Relaxed structures: BaCdOSe

One point defect at a time was put into BaCdOSe: O vacancy; Cd interstitial. The perfect cell has 32 atoms. Its lattice was held, and the atoms relaxed.

BaCdOSe (P63mc), relaxed in HSE06:
{"group": "P6_3mc", "cell": {"a": 4.294, "c": 12.773}, "sites": [["Ba", "2b", "1/3", "2/3", 0.9983], ["Cd", "2a", 0, 0, 0.2767], ["O", "2a", 0, 0, 0.443], ["Se", "2b", "1/3", "2/3", 0.6969]]}

A neutral O vacancy in BaCdOSe (P63mc), 32-atom cell, relaxed in HSE06:
{"group": "P3m1", "cell": {"a": 8.589, "c": 12.773}, "sites": [["Ba", "1b", "1/3", "2/3", 0.5002], ["Ba", "1c", "2/3", "1/3", 0.9874], ["Ba", "3d", 0.1753, 0.3507, 0.0004], ["Ba", "3d", 0.3319, 0.166, 0.502], ["Cd", "1a", 0, 0, 0.2748], ["Cd", "1a", 0, 0, 0.8137], ["Cd", "3d", 0.0095, 0.5047, 0.7721], ["Cd", "3d", 0.5023, 0.0045, 0.2759], ["O", "1a", 0, 0, 0.4401], ["O", "3d", 0.0086, 0.5043, 0.9416], ["O", "3d", 0.5013, 0.0026, 0.4412], ["Se", "1b", "1/3", "2/3", 0.1968], ["Se", "1c", "2/3", "1/3", 0.7035], ["Se", "3d", 0.1642, 0.3285, 0.6952], ["Se", "3d", 0.3329, 0.1664, 0.1904]]}

A neutral O vacancy in BaCdOSe (P63mc), 32-atom cell, relaxed in PBEsol:
{"group": "P3m1", "cell": {"a": 8.533, "c": 12.481}, "sites": [["Ba", "1a", 0, 0, 0.9879], ["Ba", "1c", "2/3", "1/3", 0.5012], ["Ba", "3d", 0.1673, 0.3346, 0.5018], ["Ba", "3d", 0.5079, 0.0158, 0.9997], ["Cd", "1b", "1/3", "2/3", 0.2733], ["Cd", "1b", "1/3", "2/3", 0.8158], ["Cd", "3d", 0.3296, 0.1648, 0.2747], ["Cd", "3d", 0.3426, 0.1713, 0.7705], ["O", "1b", "1/3", "2/3", 0.4422], ["O", "3d", 0.3315, 0.1658, 0.4435], ["O", "3d", 0.3411, 0.1705, 0.9435], ["Se", "1a", 0, 0, 0.7017], ["Se", "1c", "2/3", "1/3", 0.1952], ["Se", "3d", 0.0079, 0.504, 0.6957], ["Se", "3d", 0.1668, 0.3335, 0.1893]]}

A neutral O vacancy in BaCdOSe (P63mc), 32-atom cell, relaxed in r2SCAN:
{"group": "P3m1", "cell": {"a": 8.614, "c": 12.671}, "sites": [["Ba", "1a", 0, 0, 0.9881], ["Ba", "1c", "2/3", "1/3", 0.5004], ["Ba", "3d", 0.1674, 0.3347, 0.5021], ["Ba", "3d", 0.5083, 0.0167, 0.9999], ["Cd", "1b", "1/3", "2/3", 0.2741], ["Cd", "1b", "1/3", "2/3", 0.8157], ["Cd", "3d", 0.3289, 0.1645, 0.2753], ["Cd", "3d", 0.3427, 0.1713, 0.771], ["O", "1b", "1/3", "2/3", 0.4407], ["O", "3d", 0.3311, 0.1655, 0.4421], ["O", "3d", 0.3413, 0.1706, 0.9419], ["Se", "1a", 0, 0, 0.7026], ["Se", "1c", "2/3", "1/3", 0.1969], ["Se", "3d", 0.006, 0.503, 0.6957], ["Se", "3d", 0.1669, 0.3337, 0.1902]]}

A neutral Cd interstitial in BaCdOSe (P63mc), 32-atom cell, relaxed in HSE06:
{"group": "P3m1", "cell": {"a": 8.589, "c": 12.773}, "sites": [["Ba", "1a", 0, 0, 0.0018], ["Ba", "1c", "2/3", "1/3", 0.5181], ["Ba", "3d", 0.0027, 0.5013, 0.9953], ["Ba", "3d", 0.1689, 0.3377, 0.502], ["Cd", "1a", 0, 0, 0.3372], ["Cd", "1b", "1/3", "2/3", 0.2759], ["Cd", "1b", "1/3", "2/3", 0.7771], ["Cd", "3d", 0.3297, 0.1648, 0.7778], ["Cd", "3d", 0.3621, 0.181, 0.2788], ["O", "1b", "1/3", "2/3", 0.4434], ["O", "1b", "1/3", "2/3", 0.9423], ["O", "3d", 0.3309, 0.1654, 0.9431], ["O", "3d", 0.3547, 0.1774, 0.4454], ["Se", "1a", 0, 0, 0.6944], ["Se", "1c", "2/3", "1/3", 0.1793], ["Se", "3d", 0.0014, 0.5007, 0.7007], ["Se", "3d", 0.1691, 0.3381, 0.1934]]}

A neutral Cd interstitial in BaCdOSe (P63mc), 32-atom cell, relaxed in PBEsol:
{"group": "P3m1", "cell": {"a": 8.533, "c": 12.481}, "sites": [["Ba", "1a", 0, 0, 0.002], ["Ba", "1c", "2/3", "1/3", 0.5162], ["Ba", "3d", 0.0026, 0.5013, 0.9954], ["Ba", "3d", 0.1692, 0.3384, 0.5033], ["Cd", "1a", 0, 0, 0.3394], ["Cd", "1b", "1/3", "2/3", 0.2747], ["Cd", "1b", "1/3", "2/3", 0.7755], ["Cd", "3d", 0.3298, 0.1649, 0.7767], ["Cd", "3d", 0.3583, 0.1791, 0.2767], ["O", "1b", "1/3", "2/3", 0.4458], ["O", "1b", "1/3", "2/3", 0.9441], ["O", "3d", 0.3312, 0.1656, 0.9454], ["O", "3d", 0.3507, 0.1753, 0.4477], ["Se", "1a", 0, 0, 0.6932], ["Se", "1c", "2/3", "1/3", 0.1795], ["Se", "3d", 0.0009, 0.5005, 0.6992], ["Se", "3d", 0.1694, 0.3388, 0.1917]]}

A neutral Cd interstitial in BaCdOSe (P63mc), 32-atom cell, relaxed in r2SCAN:
{"group": "P3m1", "cell": {"a": 8.614, "c": 12.671}, "sites": [["Ba", "1a", 0, 0, 0.0017], ["Ba", "1c", "2/3", "1/3", 0.5162], ["Ba", "3d", 0.0026, 0.5013, 0.9957], ["Ba", "3d", 0.1692, 0.3384, 0.5031], ["Cd", "1a", 0, 0, 0.3394], ["Cd", "1b", "1/3", "2/3", 0.2751], ["Cd", "1b", "1/3", "2/3", 0.7762], ["Cd", "3d", 0.3299, 0.165, 0.7771], ["Cd", "3d", 0.3585, 0.1792, 0.2776], ["O", "1b", "1/3", "2/3", 0.4442], ["O", "1b", "1/3", "2/3", 0.9428], ["O", "3d", 0.3312, 0.1656, 0.9438], ["O", "3d", 0.352, 0.176, 0.4461], ["Se", "1a", 0, 0, 0.6945], ["Se", "1c", "2/3", "1/3", 0.1808], ["Se", "3d", 0.0012, 0.5006, 0.7001], ["Se", "3d", 0.1695, 0.339, 0.1924]]}
